Relaxed structures: LaPt2Ga

In LaPt2Ga, one Pt atom in 16 (5-fold site) was replaced by Al or Pd. All runs used one cell of 32 atoms, in which the atoms and the lattice relaxed.

LaPt2Ga (Pnma), relaxed in r2SCAN:
{"group": "Pnma", "cell": {"a": 7.304, "b": 4.259, "c": 10.699}, "sites": [["Ga", "4c", 0.0322, 0.75, 0.3948], ["La", "4c", 0.1612, 0.25, 0.1392], ["Pt", "4c", 0.1302, 0.25, 0.8091], ["Pt", "4c", 0.2162, 0.25, 0.4385]]}

LaPt2Ga (Pnma), relaxed in PBEsol:
{"group": "Pnma", "cell": {"a": 7.237, "b": 4.223, "c": 10.57}, "sites": [["Ga", "4c", 0.0334, 0.75, 0.3955], ["La", "4c", 0.1677, 0.25, 0.142], ["Pt", "4c", 0.1235, 0.25, 0.8129], ["Pt", "4c", 0.2225, 0.25, 0.4401]]}

LaPt2Ga (Pnma), relaxed in HSE06:
{"group": "Pnma", "cell": {"a": 7.28, "b": 4.255, "c": 10.727}, "sites": [["Ga", "4c", 0.0344, 0.75, 0.3959], ["La", "4c", 0.1643, 0.25, 0.1408], ["Pt", "4c", 0.1274, 0.25, 0.8087], ["Pt", "4c", 0.2191, 0.25, 0.4393]]}

Al substituting for Pt (5-fold site) in LaPt2Ga (Pnma), 1 in 16, relaxed in r2SCAN:
32
Lattice="-7.2176 4.3753 0.0229 7.2176 4.3753 -0.0229 0.0334 -4.3753 -10.5025" pbc="T T T"
Pt 2.095 -1.036 -9.867
Pt 2.095 3.224 -9.867
Ga 3.482 1.094 -9.49
Ga -4.049 1.094 -9.244
Pt 0.543 -3.281 -9.028
La -1.255 -0.859 -8.949
La -1.255 3.047 -8.949
Pt 0.985 1.094 -8.489
Pt 4.557 1.094 -7.244
Pt -2.771 1.094 -7.091
La 2.429 -1.058 -6.725
La 2.429 3.246 -6.725
Ga -0.189 5.469 -6.566
Ga -0.237 1.094 -6.314
Pt -1.499 -1.112 -5.883
Pt -1.499 3.3 -5.883
Pt 1.494 5.469 -4.657
Pt 1.614 1.094 -4.578
Ga 0.267 -1.074 -4.065
Ga 0.267 3.261 -4.065
La -2.403 5.469 -3.863
La -2.393 1.094 -3.775
Pt -4.481 3.203 -3.292
Pt 2.737 3.36 -3.315
Pt -0.956 3.159 -1.852
Pt 6.262 3.404 -1.875
La 1.511 1.094 -1.586
La 1.084 5.469 -1.476
Ga -3.344 3.157 -1.082
Ga 3.874 3.406 -1.105
Pt -2.229 5.469 -0.698
Al -1.412 1.094 -0.465

Al substituting for Pt (5-fold site) in LaPt2Ga (Pnma), 1 in 16, relaxed in PBEsol:
32
Lattice="-7.1103 4.3385 0.0286 7.1103 4.3385 -0.0286 0.0416 -4.3385 -10.4034" pbc="T T T"
Pt 1.997 -1.039 -9.82
Pt 1.997 3.209 -9.82
Ga 3.405 1.085 -9.413
Ga -3.968 1.085 -9.178
Pt 0.544 -3.254 -8.92
La -1.292 -0.859 -8.824
La -1.292 3.028 -8.824
Pt 0.915 1.085 -8.453
Pt 4.429 1.085 -7.148
Pt -2.799 1.085 -6.965
La 2.321 -1.05 -6.706
La 2.321 3.219 -6.706
Ga -0.206 5.423 -6.48
Ga -0.255 1.085 -6.253
Pt -1.54 -1.103 -5.799
Pt -1.54 3.272 -5.799
Pt 1.647 1.085 -4.575
Pt 1.55 5.423 -4.637
Ga 0.285 -1.067 -4.031
Ga 0.285 3.237 -4.031
La -2.296 5.423 -3.785
La -2.276 1.085 -3.695
Pt -4.336 3.188 -3.314
Pt 2.774 3.32 -3.342
Pt -0.868 3.151 -1.78
Pt 6.242 3.356 -1.808
La 1.546 1.085 -1.615
La 1.126 5.423 -1.508
Ga -3.278 3.118 -1.068
Ga 3.832 3.39 -1.097
Pt -2.156 5.423 -0.669
Al -1.339 1.085 -0.423

Al substituting for Pt (5-fold site) in LaPt2Ga (Pnma), 1 in 16, relaxed in HSE06:
32
Lattice="-7.2082 4.3799 0.0187 7.2082 4.3799 -0.0187 0.0273 -4.3799 -10.4852" pbc="T T T"
Pt 2.054 -1.041 -9.869
Pt 2.054 3.231 -9.869
Ga 3.43 1.095 -9.492
Ga -4.08 1.095 -9.222
Pt 0.513 -3.285 -9.008
La -1.282 -0.846 -8.919
La -1.282 3.036 -8.919
Pt 0.958 1.095 -8.47
Pt 4.561 1.095 -7.274
Pt -2.795 1.095 -7.063
La 2.408 -1.05 -6.732
La 2.408 3.24 -6.732
Ga -0.204 5.475 -6.536
Ga -0.26 1.095 -6.284
Pt -1.521 -1.116 -5.862
Pt -1.521 3.306 -5.862
Pt 1.513 5.475 -4.658
Pt 1.641 1.095 -4.585
Ga 0.284 -1.064 -4.066
Ga 0.284 3.254 -4.066
La -2.377 5.475 -3.854
La -2.363 1.095 -3.742
Pt -4.453 3.207 -3.298
Pt 2.755 3.363 -3.316
Pt 6.271 3.407 -1.853
Pt -0.937 3.163 -1.834
La 1.544 1.095 -1.602
La 1.094 5.475 -1.497
Ga -3.329 3.145 -1.073
Ga 3.879 3.425 -1.092
Pt -2.238 5.475 -0.698
Al -1.365 1.095 -0.435

Pd substituting for Pt (5-fold site) in LaPt2Ga (Pnma), 1 in 16, relaxed in r2SCAN:
32
Lattice="-7.2933 4.2627 -0.0031 7.2933 4.2627 0.0031 -0.0045 -4.2627 -10.6984" pbc="T T T"
Pt 2.067 -1.064 -10.047
Pt 2.067 3.196 -10.047
Ga -3.899 1.066 -9.565
Ga 3.395 1.066 -9.575
La -1.183 -1.044 -9.191
La -1.183 3.175 -9.191
Pt -6.371 1.066 -8.684
Pt 0.939 1.066 -8.651
Pt -2.705 1.066 -7.386
Pt 4.596 1.066 -7.407
La 2.464 -1.067 -6.841
La 2.464 3.198 -6.841
Ga -0.238 1.066 -6.464
Ga -0.236 5.328 -6.482
Pt -1.58 -1.069 -6.007
Pt -1.58 3.2 -6.007
Pt 1.583 1.066 -4.688
Pt 1.57 5.328 -4.691
Ga 0.235 -1.061 -4.219
Ga 0.235 3.192 -4.219
La -2.466 1.066 -3.861
La -2.468 5.328 -3.868
Pt -4.588 3.189 -3.315
Pt 2.705 3.205 -3.312
Pt -0.951 3.193 -2.03
Pt 6.342 3.201 -2.027
La 1.198 1.066 -1.51
La 1.176 5.328 -1.486
Ga -3.404 3.195 -1.133
Ga 3.889 3.199 -1.13
Pd -2.069 1.066 -0.651
Pt -2.078 5.328 -0.65

Pd substituting for Pt (5-fold site) in LaPt2Ga (Pnma), 1 in 16, relaxed in PBEsol:
32
Lattice="-7.2232 4.2273 0.0017 7.2232 4.2273 -0.0017 0.0025 -4.2273 -10.5701" pbc="T T T"
Pt 2.005 -1.056 -9.946
Pt 2.005 3.169 -9.946
Ga -3.866 1.057 -9.456
Ga 3.363 1.057 -9.475
La -1.213 -1.034 -9.053
La -1.213 3.147 -9.053
Pt -6.355 1.057 -8.617
Pt 0.891 1.057 -8.588
Pt -2.727 1.057 -7.254
Pt 4.506 1.057 -7.278
La 2.396 -1.057 -6.791
La 2.396 3.171 -6.791
Ga -0.242 1.057 -6.382
Ga -0.239 5.284 -6.399
Pt -1.607 -1.06 -5.918
Pt -1.607 3.174 -5.918
Pt 1.606 5.284 -4.653
Pt 1.616 1.057 -4.65
Ga 0.246 -1.053 -4.176
Ga 0.246 3.166 -4.176
La -2.389 1.057 -3.78
La -2.396 5.284 -3.789
Pt -4.492 3.163 -3.311
Pt 2.731 3.178 -3.313
Pt -0.893 3.168 -1.969
Pt 6.33 3.173 -1.97
La 1.234 1.057 -1.521
La 1.208 5.284 -1.5
Ga -3.359 3.158 -1.107
Ga 3.864 3.183 -1.108
Pd -1.989 1.057 -0.611
Pt -2.018 5.284 -0.627

Pd substituting for Pt (5-fold site) in LaPt2Ga (Pnma), 1 in 16, relaxed in HSE06:
32
Lattice="-7.2646 4.2585 -0.0027 7.2646 4.2585 0.0027 -0.004 -4.2585 -10.735" pbc="T T T"
Pt 2.037 -1.063 -10.094
Pt 2.037 3.193 -10.094
Ga -3.902 1.065 -9.609
Ga 3.361 1.065 -9.62
La -1.201 -1.04 -9.201
La -1.201 3.169 -9.201
Pt -6.367 1.065 -8.708
Pt 0.913 1.065 -8.675
Pt -2.718 1.065 -7.413
Pt 4.557 1.065 -7.439
La 2.428 -1.066 -6.882
La 2.428 3.195 -6.882
Ga -0.253 1.065 -6.47
Ga -0.252 5.323 -6.491
Pt -1.598 -1.068 -6.02
Pt -1.598 3.197 -6.02
Pt 1.601 1.065 -4.711
Pt 1.587 5.323 -4.715
Ga 0.252 -1.059 -4.249
Ga 0.252 3.188 -4.249
La -2.431 1.065 -3.856
La -2.431 5.323 -3.866
Pt -4.546 3.185 -3.323
Pt 2.719 3.203 -3.32
Pt -0.926 3.196 -2.046
Pt 6.339 3.192 -2.043
La 1.219 1.065 -1.535
La 1.192 5.323 -1.51
Ga -3.373 3.191 -1.125
Ga 3.892 3.196 -1.122
Pd -2.028 1.065 -0.633
Pt -2.051 5.323 -0.64
